Relaxed structures: TaNbC2

A uniaxial stress strained TaNbC2 along [100]. Positive strain is tensile. Indices refer to the conventional cell of the ordered crystal (Cm). On the cubic axes of the simpler crystal in which Nb and Ta aren't told apart, [100] is of the type <332>. The atoms and the rest of the lattice relaxed, so that the only stress is the imposed one.

TaNbC2 (Cm), relaxed in PBE (VASP):
{"group": "Cm", "cell": {"a": 10.511, "b": 3.172, "c": 8.944, "beta": 115.15}, "sites": [["C", "2a", 0.1668, 0.5, 0.0834], ["C", "2a", 0.1688, 0.5, 0.5844], ["C", "2a", 0.3336, 0, 0.4168], ["C", "2a", 0.3353, 0, 0.9176], ["C", "2a", 0.4975, 0.5, 0.2477], ["C", "2a", 0.498, 0.5, 0.75], ["Nb", "2a", 0.0021, 0, 0.501], ["Nb", "2a", 0.1652, 0.5, 0.334], ["Nb", "2a", 0.1663, 0.5, 0.8318], ["Ta", "2a", 0.0011, 0, 0.0005], ["Ta", "2a", 0.3327, 0, 0.1674], ["Ta", "2a", 0.3327, 0, 0.6653]]}

TaNbC2 (Cm), -1.5% uniaxial strain along [100], relaxed in PBE (VASP):
{"group": "Cm", "cell": {"a": 10.353, "b": 3.188, "c": 8.938, "beta": 114.7}, "sites": [["C", "2a", 0.1668, 0.5, 0.0834], ["C", "2a", 0.1687, 0.5, 0.5844], ["C", "2a", 0.3336, 0, 0.4168], ["C", "2a", 0.3351, 0, 0.9176], ["C", "2a", 0.4976, 0.5, 0.2477], ["C", "2a", 0.4982, 0.5, 0.7501], ["Nb", "2a", 0.0019, 0, 0.5007], ["Nb", "2a", 0.1653, 0.5, 0.3343], ["Nb", "2a", 0.1662, 0.5, 0.8316], ["Ta", "2a", 0.0011, 0, 0.0005], ["Ta", "2a", 0.3326, 0, 0.1674], ["Ta", "2a", 0.3328, 0, 0.6655]]}

TaNbC2 (Cm), -3% uniaxial strain along [100], relaxed in PBE (VASP):
{"group": "Cm", "cell": {"a": 10.195, "b": 3.203, "c": 8.932, "beta": 114.21}, "sites": [["C", "2a", 0.1668, 0.5, 0.0834], ["C", "2a", 0.1686, 0.5, 0.5843], ["C", "2a", 0.3336, 0, 0.4168], ["C", "2a", 0.335, 0, 0.9176], ["C", "2a", 0.4977, 0.5, 0.2477], ["C", "2a", 0.4984, 0.5, 0.7502], ["Nb", "2a", 0.0016, 0, 0.5004], ["Nb", "2a", 0.1655, 0.5, 0.3346], ["Nb", "2a", 0.1662, 0.5, 0.8314], ["Ta", "2a", 0.001, 0, 0.0005], ["Ta", "2a", 0.3326, 0, 0.1675], ["Ta", "2a", 0.333, 0, 0.6656]]}

TaNbC2 (Cm), -4.5% uniaxial strain along [100], relaxed in PBE (VASP):
{"group": "Cm", "cell": {"a": 10.038, "b": 3.22, "c": 8.928, "beta": 113.69}, "sites": [["C", "2a", 0.1668, 0.5, 0.0834], ["C", "2a", 0.1684, 0.5, 0.5843], ["C", "2a", 0.3336, 0, 0.4167], ["C", "2a", 0.3349, 0, 0.9176], ["C", "2a", 0.4978, 0.5, 0.2478], ["C", "2a", 0.4986, 0.5, 0.7502], ["Nb", "2a", 0.0014, 0, 0.5001], ["Nb", "2a", 0.1656, 0.5, 0.3349], ["Nb", "2a", 0.1664, 0.5, 0.8314], ["Ta", "2a", 0.0008, 0, 0.0004], ["Ta", "2a", 0.3327, 0, 0.1674], ["Ta", "2a", 0.3331, 0, 0.6657]]}

TaNbC2 (Cm), -4.5% uniaxial strain along [100], other dimensions held, relaxed in PBE (VASP):
{"group": "Cm", "cell": {"a": 10.038, "b": 3.172, "c": 8.873, "beta": 114.15}, "sites": [["C", "2a", 0.1668, 0.5, 0.0834], ["C", "2a", 0.1682, 0.5, 0.5842], ["C", "2a", 0.3336, 0, 0.4167], ["C", "2a", 0.3347, 0, 0.9175], ["C", "2a", 0.498, 0.5, 0.248], ["C", "2a", 0.4986, 0.5, 0.7502], ["Nb", "2a", 0.0014, 0, 0.5003], ["Nb", "2a", 0.1657, 0.5, 0.3346], ["Nb", "2a", 0.1663, 0.5, 0.8316], ["Ta", "2a", 0.0009, 0, 0.0004], ["Ta", "2a", 0.3327, 0, 0.1674], ["Ta", "2a", 0.3331, 0, 0.6657]]}
